Relaxed structures: TaNiGa

Films of TaNiGa were cut with (100) or (110) faces. Each has the bulk's composition, and bare surfaces. The in-plane lattice was held at the bulk's, and all atoms relaxed.

TaNiGa (I4mm), relaxed in PBEsol:
{"group": "I4mm", "cell": {"a": 2.849, "c": 10.194}, "sites": [["Ga", "2a", 0, 0, 0.311], ["Ni", "2a", 0, 0, 0.6733], ["Ta", "2a", 0, 0, 0.0003]]}

The (100) surface of TaNiGa (I4mm), 11.4 Å film, relaxed in r2SCAN:
24
Lattice="10.252 0 0 0 2.8567 0 0 0 22.9721" pbc="T T F"
Ga 8.423 1.428 6.536
Ni 1.601 1.428 6.567
Ta 5.199 1.428 6.638
Ga 3.13 0 7.744
Ta 0.054 0 7.918
Ni 6.939 0 7.867
Ta 5.105 1.428 9.323
Ni 1.772 1.428 9.371
Ga 8.325 1.428 9.351
Ta 0.003 0 10.811
Ga 3.167 0 10.756
Ni 6.916 0 10.78
Ni 1.79 1.428 12.192
Ta 5.129 1.428 12.161
Ga 8.293 1.428 12.216
Ga 3.199 0 13.621
Ni 6.898 0 13.602
Ta 10.231 0 13.649
Ni 1.813 1.428 15.105
Ta 5.18 1.428 15.055
Ga 8.256 1.428 15.228
Ta 0.073 0 16.334
Ga 3.297 0 16.436
Ni 6.727 0 16.405

The (100) surface of TaNiGa (I4mm), 11.4 Å film, relaxed in PBEsol:
24
Lattice="10.1934 0 0 0 2.8489 0 0 0 22.9721" pbc="T T F"
Ga 8.36 1.424 6.54
Ni 1.594 1.424 6.57
Ta 5.175 1.424 6.658
Ga 3.114 0 7.755
Ta 0.055 0 7.922
Ni 6.889 0 7.912
Ta 5.07 1.424 9.336
Ni 1.761 1.424 9.375
Ga 8.293 1.424 9.359
Ta 0.01 0 10.811
Ga 3.151 0 10.764
Ni 6.87 0 10.776
Ni 1.774 1.424 12.196
Ta 5.107 1.424 12.161
Ga 8.248 1.424 12.208
Ga 3.196 0 13.613
Ni 6.858 0 13.597
Ta 10.167 0 13.636
Ni 1.793 1.424 15.06
Ta 5.152 1.424 15.05
Ga 8.211 1.424 15.218
Ta 0.078 0 16.314
Ga 3.263 0 16.432
Ni 6.691 0 16.403

The (110) surface of TaNiGa (I4mm), 12.1 Å film, relaxed in r2SCAN:
18
Lattice="4.04 0 0 -2.02 5.126 0 0 0 23.0734" pbc="T T F"
Ga 2.02 3.164 6.284
Ta 2.02 0.142 6.586
Ni 0 1.788 6.62
Ni 2.02 1.789 8.46
Ga 0 3.189 8.504
Ta 2.02 5.064 8.482
Ni 0 1.747 10.502
Ga 2.02 3.152 10.547
Ta 0 5.125 10.525
Ga 0 3.152 12.526
Ta -2.02 5.125 12.549
Ni 2.02 1.747 12.571
Ni 0 1.789 14.613
Ga 2.02 3.189 14.57
Ta 0 5.064 14.592
Ta 0 0.142 16.487
Ni 2.02 1.788 16.454
Ga 0 3.164 16.789

The (110) surface of TaNiGa (I4mm), 12.1 Å film, relaxed in PBEsol:
18
Lattice="4.0289 0 0 -2.0144 5.0967 0 0 0 23.0734" pbc="T T F"
Ga 2.014 3.147 6.292
Ta 2.014 0.136 6.6
Ni 0 1.77 6.633
Ni 2.014 1.776 8.475
Ga 0 3.175 8.512
Ta 2.014 5.036 8.489
Ta 2.014 0.005 10.525
Ni 0 1.733 10.508
Ga 2.014 3.142 10.552
Ta 0 0.005 12.549
Ga 0 3.142 12.522
Ni 2.014 1.733 12.566
Ni 0 1.776 14.599
Ga 2.014 3.175 14.561
Ta 0 5.036 14.584
Ni 2.014 1.77 16.44
Ta 0 0.136 16.473
Ga 0 3.147 16.782
